Computed properties of Sc4Ag2NiAl (R-3m)

This crystal was derived from Sc4Ag2CuAl (R-3m) by replacing Cu by Ni.

We optimised the atoms and lattice with plane-wave r2SCAN, keeping the symmetry. For comparison we relaxed it with the hybrid HSEsol+SOC, PBEsol and the machine-learned potential SevenNet-0.

Computing times, on virtual CPUs of a shared AMD EPYC server
Method | k-points | One run
r2SCAN | 10×10×10 | 2.1 min on 1 CPU
PBEsol | 10×10×10 | 60 s on 1 CPU
r2SCAN (second run) | 10×10×10 | 69 s on 1 CPU
HSEsol+SOC | 8×8×8 | 4.6 min on 16 CPUs
SevenNet-0 | n/a | under 1 s on 1 CPU
One run is the wall time to compute the 8-atom cell from scratch, at fixed geometry with those k-points, plus any analysis of its bands, orbitals and charges, which differs between methods.

The properties listed below are for a state with no moment on Ni. HSEsol+SOC tends to make a metal's bands too wide and its moments too large, so a GGA is often nearer to measurement. HSEsol is HSE06's screened hybrid on PBEsol in place of PBE. The density of states is a broadened average over interpolated bands, and can be 20% or more from the value at the Fermi level itself.

Property | Method and value
Formation energy (eV/atom) | r2SCAN gives −0.373, PBEsol gives −0.378, SevenNet-0 gives −0.408
Volume per atom (Å³) | r2SCAN gives 18.76, HSEsol+SOC gives 18.37, PBEsol gives 18.27, SevenNet-0 gives 19.12
Bulk modulus (GPa) | r2SCAN gives 93, PBEsol gives 95, SevenNet-0 gives 77
Density of states at E_F (states/eV per atom) | r2SCAN gives 0.72, HSEsol+SOC gives 0.59, PBEsol gives 0.78
Shear modulus (GPa) | r2SCAN gives 35, PBEsol gives 35, SevenNet-0 gives 13
Debye temperature from elasticity (K) | r2SCAN gives 322, PBEsol gives 320, SevenNet-0 gives 199

It has no band gap in r2SCAN. It has none in HSEsol+SOC either.

At 0 K, PBEsol finds no imaginary vibration at the zone centre, though SevenNet-0 finds a vibration that is very soft or unstable.

{"space_group": "R-3m (No. 166, hexagonal axes)", "abc_angstrom": [4.753, 4.753, 23.017], "angles": [90, 90, 120], "sites": [["Al", "3b", 0, 0, 0.5], ["Sc", "6c", 0, 0, 0.1159], ["Sc", "6c", 0, 0, 0.3687], ["Ni", "3a", 0, 0, 0], ["Ag", "6c", 0, 0, 0.2415]]}